Computed properties of ZnGe2SnTe5 (P3m1)

The starting structure is that of Ge2Sb2Te5 (P-3m1), with Sb replaced by equal parts of Zn and Sn in one ordered arrangement.

Method
rev-vdW-DF2: plane-wave DFT (VASP), gave the structure
rSCAN: meta-GGA DFT (GPAW), at the rev-vdW-DF2 geometry

Computing times, on virtual CPUs of a shared server
Method | k-points | One run
rev-vdW-DF2 (VASP) | 9×9×2 | not given
rSCAN (GPAW) | 9×9×2 | 3.2 min on 6 CPUs
One run is the wall time to compute the 9-atom cell from scratch, at fixed geometry with those k-points, plus any analysis of its bands, orbitals and charges, which differs between methods.

A machine-learned potential finds that this structure, once disturbed, distorts and gains at least 25 meV per atom. The density of states is a broadened average over interpolated bands, and can be 20% or more from the value at the Fermi level itself.

Structure
{"space_group": "P3m1 (No. 156)", "abc_angstrom": [4.227, 4.227, 16.194], "angles": [90, 90, 120], "sites": [["Zn", "1a", 0, 0, 0.3343], ["Ge", "1b", 0.3333, 0.6667, 0.899], ["Ge", "1c", 0.6667, 0.3333, 0.1132], ["Sn", "1a", 0, 0, 0.6682], ["Te", "1a", 0, 0, 0.0065], ["Te", "1c", 0.6667, 0.3333, 0.7994], ["Te", "1b", 0.3333, 0.6667, 0.2121], ["Te", "1b", 0.3333, 0.6667, 0.564], ["Te", "1c", 0.6667, 0.3333, 0.4033]]}

Properties
Formation energy (eV/atom): rev-vdW-DF2 gives −0.129
Volume per atom (Å³): rev-vdW-DF2 gives 27.84
Density of states at E_F (states/eV per atom): rev-vdW-DF2 gives 0.53, rSCAN gives 0.47

It has no band gap in rev-vdW-DF2, and the states at the Fermi level are mainly Te p.